Relaxed structures: CoNiSn4

In CoNiSn4, every Ni atom was replaced by Ru, Pd or Pt. Each began in the structure of CoNiSn4, and the atoms and the lattice relaxed within its symmetry.

CoNiSn4 (P4/mmm), relaxed in RPBE (SIESTA):
{"group": "P4/mmm", "cell": {"a": 4.458, "c": 6.288}, "sites": [["Co", "1a", 0, 0, 0], ["Ni", "1d", 0.5, 0.5, 0.5], ["Sn", "4i", 0, 0.5, 0.2477]]}

CoRuSn4 (P4/mmm), relaxed in RPBE (SIESTA):
{"group": "P4/mmm", "cell": {"a": 4.506, "c": 6.385}, "sites": [["Co", "1a", 0, 0, 0], ["Ru", "1d", 0.5, 0.5, 0.5], ["Sn", "4i", 0, 0.5, 0.2425]]}

CoPdSn4 (P4/mmm), relaxed in RPBE (SIESTA):
{"group": "P4/mmm", "cell": {"a": 4.532, "c": 6.536}, "sites": [["Co", "1a", 0, 0, 0], ["Pd", "1d", 0.5, 0.5, 0.5], ["Sn", "4i", 0, 0.5, 0.237]]}

CoPtSn4 (P4/mmm), relaxed in RPBE (SIESTA):
{"group": "P4/mmm", "cell": {"a": 4.53, "c": 6.484}, "sites": [["Co", "1a", 0, 0, 0], ["Pt", "1d", 0.5, 0.5, 0.5], ["Sn", "4i", 0, 0.5, 0.2385]]}

CoPdSn4 (P4/mmm), held on the lattice of CoNiSn4, relaxed in PBEsol (VASP):
{"group": "P4/mmm", "cell": {"a": 4.35, "c": 6.133}, "sites": [["Co", "1a", 0, 0, 0], ["Pd", "1d", 0.5, 0.5, 0.5], ["Sn", "4i", 0, 0.5, 0.2389]]}

CoPdSn4 (P4/mmm), held on the lattice of CoNiSn4, relaxed in RPBE (SIESTA):
{"group": "P4/mmm", "cell": {"a": 4.458, "c": 6.288}, "sites": [["Co", "1a", 0, 0, 0], ["Pd", "1d", 0.5, 0.5, 0.5], ["Sn", "4i", 0, 0.5, 0.2388]]}
